Crystal record: BaSnAs (P21/m)

BaSnAs was modelled from BaSbAs (P21/m) by replacing Sb by Sn.

How was it computed?
Structure relaxed by r2SCAN in the program VASP. Also run on that structure: TM (VASP). Relaxed separately: PBEsol (GPAW) and the machine-learned potential PET-MAD-S 1.6.

Computing times, on virtual CPUs of a shared Intel Xeon server
Method | k-points | One run
r2SCAN (VASP) | 9×9×4 | not given
PBEsol (GPAW) | 9×9×4 | 5 min on 4 CPUs
TM (VASP) | 9×9×4 | not given
HSE06 (VASP) | 5×5×3 | not given
PET-MAD-S 1.6 | n/a | under 1 s on 1 CPU
One run is the wall time to compute the 6-atom cell from scratch, at fixed geometry with those k-points, plus any analysis of its bands, orbitals and charges, which differs between methods.

To within 0.02 Å, the relaxed crystal has the higher symmetry Cmcm. In a test of crystals so near a higher symmetry, about one in twenty had stopped over 1 meV per atom short of its minimum. In a related crystal, the density of states at E_F still moved on a denser k-mesh. TM is Tao and Mo's meta-GGA, which comes from an expansion of the density matrix. The density of states is a broadened average over interpolated bands, and can be 20% or more from the value at the Fermi level itself.

Where are the atoms?
The crystal is monoclinic (P21/m). Its primitive cell in fractional coordinates:
a, b, c = 4.462, 4.306, 10.482 Å; α, β, γ = 90°, 102.3°, 90°
As 0.4682 0.75 0.9363
As 0.5318 0.25 0.0637
Sn 0.7455 0.75 0.4909
Sn 0.2545 0.25 0.5091
Ba 0.0982 0.75 0.1964
Ba 0.9018 0.25 0.8036

What is known of its stability?
At 0 K, PET-MAD-S 1.6 finds no imaginary vibration in a supercell of 24 atoms.

What does the calculation predict?
Method | Formation energy (eV/atom) | Volume per atom (Å³) | Bulk modulus (GPa) | Density of states at E_F (states/eV per atom)
r2SCAN | −0.747 | 32.80 | n/a | 0.45
PBEsol | −0.646 | 31.55 | n/a | 0.55
PET-MAD-S 1.6 | −0.758 | 32.93 | 35 | n/a
TM | n/a | n/a | n/a | 0.52

It has no band gap in r2SCAN, and the states at the Fermi level are mainly Sn p.